Relaxed structures: WMo

Films of WMo with (010) faces were cut to different thicknesses. Each has the bulk's composition, and bare surfaces. Indices refer to the conventional cell of the ordered crystal (Amm2). On the cubic axes of the simpler crystal in which Mo and W aren't told apart, (010) is of the type {110}. The in-plane lattice was held at the bulk's, and all atoms relaxed.

WMo (Amm2), relaxed in r2SCAN+SOC:
{"group": "Amm2", "cell": {"a": 4.473, "b": 4.463, "c": 9.485}, "sites": [["Mo", "2a", 0, 0, 0], ["Mo", "2b", 0.5, 0, 0.4999], ["Mo", "2b", 0.5, 0, 0.8333], ["W", "2a", 0, 0, 0.3336], ["W", "2a", 0, 0, 0.6665], ["W", "2b", 0.5, 0, 0.1666]]}

The (010) surface of WMo (Amm2), 4.4 Å film, relaxed in r2SCAN:
12
Lattice="9.4821 0 0 0 4.4736 0 0 0 15.2186" pbc="T T F"
W 1.568 0 6.607
Mo 4.727 0 6.577
W 7.921 0 6.606
Mo 0.017 2.237 6.585
W 3.146 2.237 6.62
Mo 6.326 2.237 6.582
W 3.18 0 8.612
W 6.309 0 8.611
Mo 9.468 0 8.642
Mo 1.585 2.237 8.637
Mo 4.758 2.237 8.634
W 7.887 2.237 8.599

The (010) surface of WMo (Amm2), 4.4 Å film, relaxed in PBEsol:
12
Lattice="9.4288 0 0 0 4.4479 0 0 0 15.2186" pbc="T T F"
W 1.559 0 6.606
Mo 4.703 0 6.587
W 7.875 0 6.607
Mo 0.016 2.224 6.59
W 3.13 2.224 6.618
Mo 6.289 2.224 6.591
W 3.16 0 8.611
W 6.274 0 8.613
Mo 9.417 0 8.631
Mo 1.575 2.224 8.627
Mo 4.73 2.224 8.629
W 7.844 2.224 8.6

The (010) surface of WMo (Amm2), 4.4 Å film, relaxed in r2SCAN+SOC:
12
Lattice="9.4844 0 0 0 4.4726 0 0 0 15.2186" pbc="T T F"
W 1.569 0 6.605
Mo 4.728 0 6.572
W 7.924 0 6.604
Mo 0.018 2.236 6.583
W 3.146 2.236 6.619
Mo 6.326 2.236 6.579
W 3.182 0 8.614
W 6.311 0 8.613
Mo 9.47 0 8.646
Mo 1.584 2.236 8.64
Mo 4.76 2.236 8.636
W 7.888 2.236 8.6

The (010) surface of WMo (Amm2), 6.7 Å film, relaxed in r2SCAN:
18
Lattice="9.4821 0 0 0 4.4736 0 0 0 17.4373" pbc="T T F"
Mo 4.718 0 6.54
Mo 0.006 2.237 6.544
W 1.585 0 6.566
W 7.897 0 6.589
W 3.157 2.237 6.592
Mo 6.342 2.237 6.562
Mo 0.002 0 8.719
W 3.157 0 8.719
W 6.311 0 8.719
Mo 1.582 2.237 8.719
Mo 4.744 2.237 8.719
W 7.908 2.237 8.719
W 7.897 0 10.848
W 3.157 2.237 10.845
W 1.585 0 10.872
Mo 4.718 0 10.898
Mo 0.006 2.237 10.893
Mo 6.342 2.237 10.875

The (010) surface of WMo (Amm2), 6.7 Å film, relaxed in PBEsol:
18
Lattice="9.4288 0 0 0 4.4479 0 0 0 17.4373" pbc="T T F"
W 1.576 0 6.573
Mo 4.696 0 6.555
W 7.856 0 6.592
Mo 0.003 2.224 6.563
W 3.139 2.224 6.6
Mo 6.302 2.224 6.577
Mo 0.004 0 8.719
W 3.14 0 8.719
W 6.275 0 8.719
Mo 1.571 2.224 8.719
Mo 4.717 2.224 8.719
W 7.865 2.224 8.719
W 7.856 0 10.845
W 3.139 2.224 10.838
W 1.576 0 10.864
Mo 4.696 0 10.882
Mo 0.003 2.224 10.875
Mo 6.302 2.224 10.86

The (010) surface of WMo (Amm2), 6.7 Å film, relaxed in r2SCAN+SOC:
18
Lattice="9.4844 0 0 0 4.4726 0 0 0 17.4373" pbc="T T F"
Mo 4.721 0 6.541
Mo 0.003 2.236 6.539
W 1.587 0 6.565
W 7.902 0 6.588
W 3.155 2.236 6.587
Mo 6.342 2.236 6.559
Mo 0.003 0 8.719
W 3.16 0 8.719
W 6.311 0 8.719
Mo 1.58 2.236 8.719
Mo 4.747 2.236 8.719
W 7.91 2.236 8.719
W 7.902 0 10.85
W 3.155 2.236 10.85
W 1.587 0 10.872
Mo 4.721 0 10.896
Mo 0.003 2.236 10.898
Mo 6.342 2.236 10.878

The (010) surface of WMo (Amm2), 8.9 Å film, relaxed in r2SCAN:
24
Lattice="9.4821 0 0 0 4.4736 0 0 0 19.6559" pbc="T T F"
Mo 4.725 0 6.537
Mo 0.005 2.237 6.536
Mo 6.334 2.237 6.543
W 1.586 0 6.565
W 7.904 0 6.57
W 3.151 2.237 6.575
Mo 0.001 0 8.706
W 3.16 0 8.709
W 6.317 0 8.697
Mo 1.582 2.237 8.709
Mo 4.74 2.237 8.699
W 7.905 2.237 8.696
W 7.901 0 10.947
Mo 6.323 2.237 10.947
W 1.576 0 10.959
Mo 4.742 0 10.95
Mo -0.001 2.237 10.957
W 3.164 2.237 10.96
W 3.163 0 13.086
W 6.327 0 13.091
Mo 9.466 0 13.119
Mo 1.593 2.237 13.113
Mo 4.746 2.237 13.12
W 7.892 2.237 13.081

The (010) surface of WMo (Amm2), 8.9 Å film, relaxed in PBEsol:
24
Lattice="9.4288 0 0 0 4.4479 0 0 0 19.6559" pbc="T T F"
W 1.575 0 6.579
Mo 4.702 0 6.556
W 7.86 0 6.583
Mo 0.004 2.224 6.558
W 3.136 2.224 6.589
Mo 6.295 2.224 6.564
Mo 0.003 0 8.715
W 3.142 0 8.719
W 6.28 0 8.707
Mo 1.572 2.224 8.717
Mo 4.713 2.224 8.707
W 7.862 2.224 8.706
W 1.566 0 10.949
Mo 4.717 0 10.941
W 7.857 0 10.937
W 3.148 2.224 10.95
Mo 6.286 2.224 10.939
Mo 9.428 2.224 10.949
W 3.146 0 13.073
W 6.289 0 13.077
Mo 9.416 0 13.1
Mo 1.58 2.224 13.092
Mo 4.719 2.224 13.098
W 7.851 2.224 13.066

The (010) surface of WMo (Amm2), 8.9 Å film, relaxed in r2SCAN+SOC:
24
Lattice="9.4844 0 0 0 4.4726 0 0 0 19.6559" pbc="T T F"
Mo 4.726 0 6.532
Mo 0.006 2.236 6.535
Mo 6.334 2.236 6.544
W 1.587 0 6.562
W 7.907 0 6.568
W 3.152 2.236 6.576
Mo 0.002 0 8.706
W 3.162 0 8.71
W 6.318 0 8.698
Mo 1.582 2.236 8.71
Mo 4.742 2.236 8.7
W 7.906 2.236 8.696
W 7.904 0 10.946
Mo 6.324 2.236 10.946
W 1.576 0 10.958
Mo 4.744 0 10.95
Mo -0.001 2.236 10.956
W 3.164 2.236 10.96
W 3.164 0 13.088
W 6.329 0 13.094
Mo 9.468 0 13.124
Mo 1.592 2.236 13.111
Mo 4.748 2.236 13.121
W 7.894 2.236 13.08
